Crystal record: NaFeMnO4 (Imma)

The starting structure is that of LiFeCoO4 (Imma), with Co replaced by Mn, and Li replaced by Na.

VASP relaxed the atoms and the lattice in PBE+U, with PBE PAW potentials (O, Na_pv, Mn_pv, Fe_pv), a 520 eV cutoff, Gaussian smearing of 0.05 eV, U = 3.9 eV on Mn d, U = 5.3 eV on Fe d and 5×5×5 k-points along the computed cell's own vectors. r2SCAN was run once at that geometry, with no U, from the same starting spins. The spins are collinear and spin–orbit coupling is left out, so no moment has an orbital part. An atom's moment is the part within a sphere round it, so the atoms' moments needn't add up to the cell's. In a test, such moments on V to Ni lay typically 0.2 to 0.4 μB from measured ordered moments. In a test, a search of spin orders like the one below ended with antiparallel spins for three in four known antiferromagnets, and with parallel ones for seven in eight ferromagnets.

Computing times, on virtual CPUs of a shared Intel Xeon server
Method | k-points | Work | Runs | Total CPU time
PBE+U (VASP) | 5×5×5 | 1 cell of 14 atoms, relaxed | 6 | 47 min
r2SCAN (VASP) | 5×5×5 | 1 cell of 14 atoms, fixed geometry | 1 | 23 min
A total includes any relaxation, mostly from another method's geometry, and further runs for band edges, spin states, other properties or references, whose cells and meshes can differ.

The PBE+U formation energy is against the pure elements, each relaxed by the same method but with no U on Mn or Fe. It includes the fitted corrections of Wang et al. (2021) that the Materials Project uses: −0.687 eV for each O, −1.668 eV for each Mn and −2.256 eV for each Fe. In a test on known compounds, such values lay typically 0.05 eV per atom from measured enthalpies, and over 0.18 in one case of ten. It doesn't show whether the crystal is stable against other compounds.

The crystal is orthorhombic, Imma (No. 74), with a = 6.016 Å, b = 6.173 Å, c = 8.743 Å. These and the sites are of the conventional cell, and the computed one has 14 atoms.

Element | Site | Position | Spin moment in PBE+U (μB) | Spin moment in r2SCAN (μB)
O | 8h | 0, 0.0446, 0.2614 | 0.18 | 0.14
O | 8i | 0.2805, 1/4, 0.0290 | 0.21 | 0.22
Na | 4e | 0, 3/4, 0.1225 | 0.00 | 0.00
Mn | 4c | 1/4, 1/4, 1/4 | −3.18 | −2.94
Fe | 4b | 0, 0, 1/2 | 4.26 | 4.10

Net spin moment of the 14-atom cell: PBE+U gives 4.00 μB, r2SCAN gives 4.00 μB
Formation energy: PBE+U gives −1.831 eV/atom
Volume: PBE+U gives 11.60 Å³ per atom

In PBE+U the state given has antiparallel spins that don't cancel, and a gap at the computed k-points. Its spins started with sizes of 5 μB on Mn and 5 μB on Fe. The crystal was first relaxed from a start with parallel spins, and two other patterns of signs were then tried at that geometry. The lower lay 30 meV per atom of Fe or Mn below the first state, so it was relaxed in its turn and is the one given. The first had parallel spins, with a net moment of 16.00 μB for this cell. An order that wasn't tried may lie lower. The relaxation kept the symmetry of the atoms and their starting spins. Any distortions of under 0.02 Å were then averaged out.